Relaxed structures: RuO4

Biaxial strain was applied to RuO4 in the (100) plane. Positive strain is tensile. The atoms and the rest of the lattice relaxed, so that the only stress is the imposed one.

RuO4 (C2/c), relaxed in LDA (SIESTA):
{"group": "C2/c", "cell": {"a": 8.837, "b": 4.132, "c": 7.948, "beta": 116.67}, "sites": [["O", "8f", 0.1241, 0.4808, 0.1886], ["O", "8f", 0.1242, 0.0064, 0.4351], ["Ru", "4e", 0, 0.2438, 0.25]]}

RuO4 (C2/c), -1.5% biaxial strain in the (100) plane, relaxed in r2SCAN+D3(BJ) (VASP):
{"group": "C2/c", "cell": {"a": 9.181, "b": 4.243, "c": 8.147, "beta": 116.17}, "sites": [["O", "8f", 0.1183, 0.0167, 0.4284], ["O", "8f", 0.1188, 0.4761, 0.1898], ["Ru", "4e", 0, 0.2465, 0.25]]}

RuO4 (C2/c), -1.5% biaxial strain in the (100) plane, relaxed in rev-vdW-DF2 (VASP):
{"group": "C2/c", "cell": {"a": 9.302, "b": 4.327, "c": 8.281, "beta": 116.1}, "sites": [["O", "8f", 0.1174, 0.0186, 0.4266], ["O", "8f", 0.1179, 0.4723, 0.1902], ["Ru", "4e", 0, 0.2455, 0.25]]}

RuO4 (C2/c), -1.5% biaxial strain in the (100) plane, relaxed in LDA (SIESTA):
{"group": "C2/c", "cell": {"a": 8.883, "b": 4.071, "c": 7.829, "beta": 116.11}, "sites": [["O", "8f", 0.1232, 0.4857, 0.1864], ["O", "8f", 0.1237, 0.0056, 0.4363], ["Ru", "4e", 0, 0.2459, 0.25]]}

RuO4 (C2/c), -0.75% biaxial strain in the (100) plane, relaxed in r2SCAN+D3(BJ) (VASP):
{"group": "C2/c", "cell": {"a": 9.162, "b": 4.275, "c": 8.209, "beta": 116.41}, "sites": [["O", "8f", 0.1185, 0.0174, 0.4278], ["O", "8f", 0.1192, 0.4738, 0.191], ["Ru", "4e", 0, 0.2457, 0.25]]}

RuO4 (C2/c), -0.75% biaxial strain in the (100) plane, relaxed in rev-vdW-DF2 (VASP):
{"group": "C2/c", "cell": {"a": 9.283, "b": 4.36, "c": 8.344, "beta": 116.35}, "sites": [["O", "8f", 0.1177, 0.019, 0.426], ["O", "8f", 0.1184, 0.4697, 0.1913], ["Ru", "4e", 0, 0.2444, 0.25]]}

RuO4 (C2/c), -0.75% biaxial strain in the (100) plane, relaxed in LDA (SIESTA):
{"group": "C2/c", "cell": {"a": 8.861, "b": 4.102, "c": 7.888, "beta": 116.38}, "sites": [["O", "8f", 0.1237, 0.4834, 0.1875], ["O", "8f", 0.1239, 0.0062, 0.4357], ["Ru", "4e", 0, 0.245, 0.25]]}

RuO4 (C2/c), +0.75% biaxial strain in the (100) plane, relaxed in r2SCAN+D3(BJ) (VASP):
{"group": "C2/c", "cell": {"a": 9.121, "b": 4.339, "c": 8.333, "beta": 116.91}, "sites": [["O", "8f", 0.119, 0.0182, 0.4265], ["O", "8f", 0.1201, 0.4686, 0.1931], ["Ru", "4e", 0, 0.2435, 0.25]]}

RuO4 (C2/c), +0.75% biaxial strain in the (100) plane, relaxed in rev-vdW-DF2 (VASP):
{"group": "C2/c", "cell": {"a": 9.248, "b": 4.426, "c": 8.471, "beta": 116.83}, "sites": [["O", "8f", 0.118, 0.0201, 0.4247], ["O", "8f", 0.1194, 0.4647, 0.1936], ["Ru", "4e", 0, 0.2425, 0.25]]}

RuO4 (C2/c), +0.75% biaxial strain in the (100) plane, relaxed in LDA (SIESTA):
{"group": "C2/c", "cell": {"a": 8.814, "b": 4.164, "c": 8.007, "beta": 116.97}, "sites": [["O", "8f", 0.1245, 0.4776, 0.1896], ["O", "8f", 0.1247, 0.0063, 0.4346], ["Ru", "4e", 0, 0.2422, 0.25]]}

RuO4 (C2/c), +1.5% biaxial strain in the (100) plane, relaxed in r2SCAN+D3(BJ) (VASP):
{"group": "C2/c", "cell": {"a": 9.098, "b": 4.372, "c": 8.395, "beta": 117.16}, "sites": [["O", "8f", 0.1193, 0.0183, 0.4259], ["O", "8f", 0.1207, 0.4657, 0.1942], ["Ru", "4e", 0, 0.2421, 0.25]]}

RuO4 (C2/c), +1.5% biaxial strain in the (100) plane, relaxed in rev-vdW-DF2 (VASP):
{"group": "C2/c", "cell": {"a": 9.227, "b": 4.459, "c": 8.534, "beta": 117.07}, "sites": [["O", "8f", 0.1183, 0.0202, 0.4241], ["O", "8f", 0.1199, 0.4617, 0.1947], ["Ru", "4e", 0, 0.241, 0.25]]}

RuO4 (C2/c), +1.5% biaxial strain in the (100) plane, relaxed in LDA (SIESTA):
{"group": "C2/c", "cell": {"a": 8.787, "b": 4.195, "c": 8.067, "beta": 117.26}, "sites": [["O", "8f", 0.125, 0.0062, 0.434], ["O", "8f", 0.1252, 0.4745, 0.1908], ["Ru", "4e", 0, 0.2406, 0.25]]}

RuO4 (C2/c), +1.5% biaxial strain in the (100) plane, other dimensions held, relaxed in r2SCAN+D3(BJ) (VASP):
{"group": "C2/c", "cell": {"a": 9.17, "b": 4.372, "c": 8.395, "beta": 117.01}, "sites": [["O", "8f", 0.1184, 0.0198, 0.4255], ["O", "8f", 0.1196, 0.4669, 0.1938], ["Ru", "4e", 0, 0.2434, 0.25]]}

RuO4 (C2/c), +1.5% biaxial strain in the (100) plane, other dimensions held, relaxed in rev-vdW-DF2 (VASP):
{"group": "C2/c", "cell": {"a": 9.295, "b": 4.459, "c": 8.534, "beta": 116.93}, "sites": [["O", "8f", 0.1175, 0.0212, 0.4237], ["O", "8f", 0.1189, 0.4625, 0.1943], ["Ru", "4e", 0, 0.2419, 0.25]]}

RuO4 (C2/c), +1.5% biaxial strain in the (100) plane, other dimensions held, relaxed in LDA (SIESTA):
{"group": "C2/c", "cell": {"a": 8.862, "b": 4.195, "c": 8.067, "beta": 116.99}, "sites": [["O", "8f", 0.1238, 0.0086, 0.4334], ["O", "8f", 0.1241, 0.4765, 0.1903], ["Ru", "4e", 0, 0.2428, 0.25]]}
